Ga6P4SbAs (C222)

Ga6P4SbAs was modelled from In3P2As (I-4m2; itself made from InP by substitution) by replacing 50% of the As by Sb in an ordered pattern, then replacing In by Ga.

Structure relaxed by r2SCAN in our DFT code. Also run on that structure: G0W0@r2SCAN (VASP). Relaxed separately: PBEsol (our DFT code).

Computing times, on virtual CPUs of a shared Intel Xeon server
Method | k-points | One run
r2SCAN (our DFT code) | 4×4×4 | 2.2 min on 2 CPUs
r2SCAN (VASP) | 4×4×4 | not given
PBEsol (our DFT code) | 4×4×4 | 1.8 min on 1 CPU
rSCAN (VASP) | 4×4×4 | not given
B3LYP (VASP) | 2×2×2 | not given
HSE06 (our DFT code) | 3×3×3 | 1.8 min on 8 CPUs
G0W0@r2SCAN (VASP) | 3×3×3 | not given
evGW@r2SCAN (VASP) | 2×2×2 | not given
One run is the wall time to compute the 12-atom cell from scratch, at fixed geometry with those k-points, plus any analysis of its bands, orbitals and charges, which differs between methods. Semilocal runs correct the energies, forces and stresses of HSE06 (our DFT code) for a coarse k-mesh, and a single run's time leaves them out.

The G0W0@r2SCAN gap is rough, as its basis and k-mesh aren't fully converged. Spin-orbit coupling is left out of the properties listed below, though the crystal holds Sb. The formation energy's elemental references include orthorhombic P.

The crystal is orthorhombic, C222 (No. 21), with a = 5.600 Å, b = 16.799 Å, c = 5.599 Å. Its sites are P 4h (0, 0.1696, 1/2), 4g (0, 0.3284, 0); Sb 2c (0, 1/2, 1/2); As 2a (0, 0, 0); Ga 4k (1/4, 1/4, 0.744), 8l (0.241, 0.0913, 0.239).

Property | Method and value
Band gap (eV) | r2SCAN gives 1.16, G0W0@r2SCAN gives 1.63, PBEsol gives 0.73
Formation energy (eV/atom) | r2SCAN gives −0.426, PBEsol gives −0.310
Volume per atom (Å³) | r2SCAN gives 21.95, PBEsol gives 21.78
Bulk modulus (GPa) | r2SCAN gives 78, PBEsol gives 75

In r2SCAN the gap is direct; the conduction edge is mainly Ga s and P s. evGW@r2SCAN tends to overestimate gaps. The self-consistent evGW@r2SCAN in the program VASP gives a band gap of 1.70 eV. The tight-binding model GFN1-xTB disagrees on the volume per atom, giving 23.72 Å³.

At 0 K, PBEsol finds no imaginary vibration at the zone centre.